Relaxed structures: Ta2NbMoCo8

A uniaxial stress strained Ta2NbMoCo8 along [0001]. Positive strain is tensile. The atoms and the rest of the lattice relaxed, so that the only stress is the imposed one.

Ta2NbMoCo8 (P3m1), -1.6% uniaxial strain along [0001], spin-polarized, relaxed in PBE (GPAW):
{"group": "P3m1", "cell": {"a": 4.783, "c": 7.593}, "sites": [["Co", "1a", 0, 0, 0.5019], ["Co", "1a", 0, 0, 0.9996], ["Co", "3d", 0.1702, 0.3404, 0.7498], ["Co", "3d", 0.3383, 0.1691, 0.2512], ["Mo", "1b", "1/3", "2/3", 0.06], ["Nb", "1b", "1/3", "2/3", 0.4244], ["Ta", "1c", "2/3", "1/3", 0.5651], ["Ta", "1c", "2/3", "1/3", 0.9459]]}

Ta2NbMoCo8 (P3m1), -0.8% uniaxial strain along [0001], spin-polarized, relaxed in PBE (GPAW):
{"group": "P3m1", "cell": {"a": 4.771, "c": 7.654}, "sites": [["Co", "1a", 0, 0, 0.5018], ["Co", "1a", 0, 0, 0.9998], ["Co", "3d", 0.17, 0.3399, 0.7498], ["Co", "3d", 0.3379, 0.1689, 0.2512], ["Mo", "1b", "1/3", "2/3", 0.0598], ["Nb", "1b", "1/3", "2/3", 0.4237], ["Ta", "1c", "2/3", "1/3", 0.5657], ["Ta", "1c", "2/3", "1/3", 0.946]]}

Ta2NbMoCo8 (P3m1), +0.8% uniaxial strain along [0001], spin-polarized, relaxed in PBE (GPAW):
{"group": "P3m1", "cell": {"a": 4.75, "c": 7.778}, "sites": [["Co", "1a", 0, 0, 0.5016], ["Co", "1a", 0, 0, 0], ["Co", "3d", 0.1695, 0.3391, 0.7498], ["Co", "3d", 0.3372, 0.1686, 0.2512], ["Mo", "1b", "1/3", "2/3", 0.0597], ["Nb", "1b", "1/3", "2/3", 0.4224], ["Ta", "1c", "2/3", "1/3", 0.5672], ["Ta", "1c", "2/3", "1/3", 0.946]]}

Ta2NbMoCo8 (P3m1), +1.6% uniaxial strain along [0001], spin-polarized, relaxed in PBE (GPAW):
{"group": "P3m1", "cell": {"a": 4.739, "c": 7.839}, "sites": [["Co", "1a", 0, 0, 0.0001], ["Co", "1a", 0, 0, 0.5016], ["Co", "3d", 0.1694, 0.3387, 0.7498], ["Co", "3d", 0.3369, 0.1684, 0.2512], ["Mo", "1b", "1/3", "2/3", 0.0597], ["Nb", "1b", "1/3", "2/3", 0.4216], ["Ta", "1c", "2/3", "1/3", 0.568], ["Ta", "1c", "2/3", "1/3", 0.946]]}

Ta2NbMoCo8 (P3m1), +1.6% uniaxial strain along [0001], other dimensions held, spin-polarized, relaxed in PBE (GPAW):
{"group": "P3m1", "cell": {"a": 4.76, "c": 7.839}, "sites": [["Co", "1a", 0, 0, 0.0001], ["Co", "1a", 0, 0, 0.5017], ["Co", "3d", 0.1695, 0.339, 0.7498], ["Co", "3d", 0.3372, 0.1686, 0.2513], ["Mo", "1b", "1/3", "2/3", 0.0595], ["Nb", "1b", "1/3", "2/3", 0.4217], ["Ta", "1c", "2/3", "1/3", 0.5676], ["Ta", "1c", "2/3", "1/3", 0.9465]]}
